Relaxed structures: ZrTiGeSi3

One point defect at a time was put into ZrTiGeSi3: Si vacancy (10-fold site); Si vacancy (14-fold site); Zr-on-Ge antisite. The perfect cell has 36 atoms. Its lattice was held, and the atoms relaxed.

A neutral Si vacancy (10-fold site) in ZrTiGeSi3 (C2221), 36-atom cell, relaxed in r2SCAN:
35
Lattice="0 -8.5581 0 -7.5099 -4.279 0 0 0 -8.8312" pbc="T T T"
Si -6.2 -9.87 -8.813
Si -6.315 -7.187 -8.801
Si -3.673 -5.565 -8.751
Zr -1.258 -4.238 -8.823
Si -1.289 -1.307 -8.812
Ge -2.458 -7.74 -6.679
Si -0.03 -0.747 -6.682
Ti -7.48 -10.663 -6.622
Si -5.007 -9.316 -6.623
Ti -5.007 -6.389 -6.623
Si -2.474 -5.026 -6.565
Ge -5.007 -3.452 -6.623
Ge -0.045 -3.461 -6.568
Ti -2.533 -2.105 -6.625
Si -6.34 -5.565 -4.496
Si -6.248 -11.462 -4.372
Si -3.813 -9.87 -4.434
Zr -1.245 -8.517 -4.423
Zr -6.206 -8.426 -4.374
Si -3.699 -7.187 -4.446
Si -1.214 -5.586 -4.435
Si -1.342 -2.884 -4.372
Zr -3.798 -4.334 -4.346
Si -7.439 -12.027 -2.236
Ti -5.007 -10.682 -2.208
Ge -7.417 -9.27 -2.183
Ge -2.596 -9.27 -2.233
Ge -5.007 -6.419 -2.208
Ti -2.369 -6.355 -2.207
Si -2.575 -3.469 -2.18
Ti -0.134 -2.076 -2.209
Zr -6.215 -4.334 -0.069
Zr -3.807 -8.426 -0.042
Si -1.162 -7.163 -0.043
Si -3.765 -2.904 -0.044

A neutral Si vacancy (10-fold site) in ZrTiGeSi3 (C2221), 36-atom cell, relaxed in PBEsol:
35
Lattice="0 -8.472 0 -7.4575 -4.236 0 0 0 -8.8016" pbc="T T T"
Si -6.16 -9.802 -8.78
Si -6.278 -7.103 -8.766
Zr -1.25 -4.197 -8.784
Si -1.283 -1.311 -8.788
Si -3.647 -5.522 -8.729
Ge -2.447 -7.679 -6.665
Si -0.024 -0.723 -6.667
Ti -7.431 -10.556 -6.601
Si -4.972 -9.201 -6.601
Ti -4.972 -6.325 -6.601
Ge -4.972 -3.441 -6.601
Ti -2.512 -2.084 -6.602
Si -2.462 -4.959 -6.536
Ge -0.039 -3.443 -6.538
Si -6.297 -5.522 -4.474
Si -6.208 -11.314 -4.367
Si -3.783 -9.802 -4.423
Zr -1.236 -8.433 -4.419
Si -3.665 -7.103 -4.436
Si -1.203 -5.547 -4.414
Si -1.33 -2.841 -4.355
Zr -6.158 -8.344 -4.348
Zr -3.774 -4.288 -4.324
Si -7.388 -11.928 -2.238
Ti -4.972 -10.579 -2.2
Ge -7.364 -9.158 -2.165
Ge -2.579 -9.158 -2.235
Ge -4.972 -6.325 -2.2
Ti -2.355 -6.294 -2.201
Si -2.555 -3.456 -2.163
Ti -0.131 -2.058 -2.2
Zr -3.786 -8.344 -0.053
Zr -6.169 -4.288 -0.077
Si -1.155 -7.077 -0.046
Si -3.735 -2.842 -0.034

A neutral Si vacancy (14-fold site) in ZrTiGeSi3 (C2221), 36-atom cell, relaxed in r2SCAN:
35
Lattice="0 -8.5581 0 -7.5099 -4.279 0 0 0 -8.8312" pbc="T T T"
Si -6.235 -9.912 -8.793
Si -3.735 -5.623 -8.825
Zr -1.24 -4.266 -8.811
Si -1.245 -1.355 -8.801
Ti -4.976 -6.413 -6.668
Si -0.059 -0.807 -6.707
Ti -7.504 -10.726 -6.619
Si -5.008 -9.386 -6.619
Ge -2.518 -7.763 -6.611
Ge -7.474 -7.692 -6.601
Si -2.485 -5.093 -6.618
Ge -5.055 -3.56 -6.571
Ti -2.518 -2.162 -6.616
Si -6.275 -11.432 -4.377
Si -3.787 -9.936 -4.45
Zr -1.225 -8.592 -4.43
Zr -6.244 -8.515 -4.411
Si -3.806 -7.156 -4.388
Si -1.255 -5.66 -4.446
Zr -3.725 -4.291 -4.403
Si -1.242 -2.9 -4.355
Si -7.47 -12.093 -2.244
Ti -5.006 -10.706 -2.205
Ge -7.506 -9.358 -2.207
Ge -2.526 -9.347 -2.226
Si -5.024 -7.709 -2.217
Ti -2.488 -6.427 -2.215
Ge -5.032 -5.1 -2.22
Si -2.502 -3.482 -2.193
Ti -0.027 -2.123 -2.148
Zr -3.772 -8.547 -0.008
Si -6.23 -7.188 -0.028
Si -1.227 -7.188 -0.048
Zr -6.259 -4.264 -0.005
Si -3.73 -2.914 -0.017

A neutral Si vacancy (14-fold site) in ZrTiGeSi3 (C2221), 36-atom cell, relaxed in PBEsol:
35
Lattice="0 -8.472 0 -7.4575 -4.236 0 0 0 -8.8016" pbc="T T T"
Si -6.191 -9.828 -8.767
Si -3.716 -5.585 -8.797
Zr -1.237 -4.226 -8.791
Si -1.23 -1.359 -8.77
Si -0.029 -0.793 -6.67
Ti -7.452 -10.612 -6.601
Si -4.976 -9.265 -6.589
Ge -7.438 -7.657 -6.593
Ge -2.488 -7.707 -6.581
Ti -4.943 -6.355 -6.635
Si -2.475 -5.024 -6.602
Ge -5.015 -3.52 -6.564
Ti -2.501 -2.138 -6.596
Si -6.23 -11.284 -4.368
Si -3.758 -9.843 -4.427
Zr -1.193 -8.518 -4.411
Zr -6.201 -8.381 -4.396
Si -3.75 -7.086 -4.371
Si -1.25 -5.613 -4.433
Zr -3.721 -4.257 -4.394
Si -1.259 -2.871 -4.35
Si -7.422 -11.968 -2.226
Ti -4.971 -10.594 -2.196
Ge -7.451 -9.247 -2.207
Ge -2.5 -9.241 -2.211
Si -4.974 -7.667 -2.195
Ti -2.468 -6.359 -2.204
Ge -5.018 -5.043 -2.225
Si -2.499 -3.471 -2.193
Ti -0.031 -2.111 -2.148
Zr -3.741 -8.462 0.001
Si -6.188 -7.095 -0.025
Si -1.217 -7.102 -0.041
Zr -6.215 -4.224 -0.008
Si -3.711 -2.87 -0.013

A neutral Zr-on-Ge antisite in ZrTiGeSi3 (C2221), 36-atom cell, relaxed in r2SCAN:
36
Lattice="0 -8.5581 0 -7.5099 -4.279 0 0 0 -8.8312" pbc="T T T"
Si -6.269 -9.918 -8.77
Zr -3.779 -8.567 -8.822
Si -1.241 -7.18 -8.814
Si -1.253 -1.354 -8.785
Si -3.726 -5.673 -8.73
Zr -6.325 -4.281 -8.724
Si -2.468 -5.12 -6.669
Ti -2.515 -2.176 -6.654
Ti -7.499 -10.734 -6.593
Si -5.007 -9.373 -6.623
Ge -7.508 -7.809 -6.648
Ge -2.505 -7.809 -6.599
Ti -5.007 -6.464 -6.623
Ge -5.007 -3.47 -6.623
Si -0.036 -0.841 -6.578
Si -3.745 -9.918 -4.477
Si -6.287 -5.673 -4.517
Si -1.25 -5.633 -4.462
Zr -3.688 -4.281 -4.523
Zr -6.235 -8.567 -4.425
Zr -1.231 -8.529 -4.384
Si -1.262 -2.901 -4.432
Si -6.219 -11.528 -4.312
Si -3.793 -7.12 -4.345
Si -2.533 -3.474 -2.265
Si -7.481 -12.032 -2.15
Ti -5.007 -10.537 -2.208
Ge -2.486 -9.346 -2.191
Si -5.007 -7.766 -2.208
Ti -2.424 -6.452 -2.196
Ge -0.017 -5.067 -2.225
Zr -5.007 -4.959 -2.208
Ti -0.079 -2.173 -2.22
Si -6.22 -7.12 -0.07
Si -3.794 -2.97 -0.103
Zr -1.272 -4.25 -0.032

A neutral Zr-on-Ge antisite in ZrTiGeSi3 (C2221), 36-atom cell, relaxed in PBEsol:
36
Lattice="0 -8.472 0 -7.4575 -4.236 0 0 0 -8.8016" pbc="T T T"
Zr -3.752 -8.481 -8.794
Si -1.234 -7.091 -8.783
Si -1.244 -1.356 -8.761
Si -6.226 -9.83 -8.744
Si -3.702 -5.63 -8.707
Zr -6.275 -4.239 -8.706
Ti -7.447 -10.626 -6.57
Si -4.972 -9.264 -6.601
Ge -7.455 -7.747 -6.624
Ge -2.488 -7.747 -6.579
Ti -4.972 -6.399 -6.601
Si -2.454 -5.051 -6.64
Ge -4.972 -3.46 -6.601
Ti -2.497 -2.154 -6.632
Si -0.032 -0.815 -6.563
Si -3.718 -9.83 -4.458
Si -6.241 -5.63 -4.495
Zr -3.668 -4.239 -4.496
Zr -6.191 -8.481 -4.408
Zr -1.22 -8.445 -4.373
Si -1.242 -5.592 -4.441
Si -1.252 -2.855 -4.419
Si -6.181 -11.389 -4.307
Si -3.758 -7.049 -4.341
Si -2.504 -3.452 -2.255
Ti -4.972 -10.434 -2.2
Ge -2.471 -9.234 -2.186
Si -4.972 -7.692 -2.2
Ti -2.417 -6.382 -2.185
Ge -0.015 -4.998 -2.215
Zr -4.972 -4.903 -2.2
Ti -0.069 -2.146 -2.215
Si -7.44 -11.924 -2.145
Si -6.185 -7.049 -0.06
Si -3.762 -2.917 -0.094
Zr -1.265 -4.209 -0.028
